Computed properties of CuHgO2 (P3m1)

CuHgO2 was modelled from CuZnO2 (P3m1; itself made from ZnO by substitution) by replacing Zn by Hg.

The geometry is from LDA (GPAW, 800 eV cutoff) under symmetry constraints. Values from the machine-learned potential MACE-MPA-0 follow a separate relaxation.

Computing times, on virtual CPUs of a shared server
Method | k-points | One run
LDA (GPAW) | 14×14×7 | 3.3 min on 2 CPUs
rSCAN (Quantum ESPRESSO) | 14×14×7 | not given
MACE-MPA-0 | n/a | under 1 s on 1 CPU
One run is the wall time to compute the 4-atom cell from scratch, at fixed geometry with those k-points, plus any analysis of its bands, orbitals and charges, which differs between methods.

The density of states is a broadened average over interpolated bands, and can be 20% or more from the value at the Fermi level itself. The Fermi velocity is from interpolated bands, which at times puts it 10 to 20% too low.

{"space_group": "P3m1 (No. 156)", "abc_angstrom": [3.203, 3.203, 5.93], "angles": [90, 90, 120], "sites": [["O", "1b", 0.3333, 0.6667, 0.8203], ["O", "1a", 0, 0, 0.4021], ["Cu", "1b", 0.3333, 0.6667, 0.5064], ["Hg", "1a", 0, 0, 0.0318]]}

Method | Formation energy (eV/atom) | Volume per atom (Å³) | Density of states at E_F (states/eV per atom) | Mean Fermi velocity (10⁵ m/s)
LDA | −0.441 | 13.17 | 0.75 | 2.0
MACE-MPA-0 | −0.370 | 14.52 | n/a | n/a

It has no band gap in LDA, and the states at the Fermi level are mainly Cu d and O p.

At 0 K, MACE-MPA-0 finds it unstable against strain.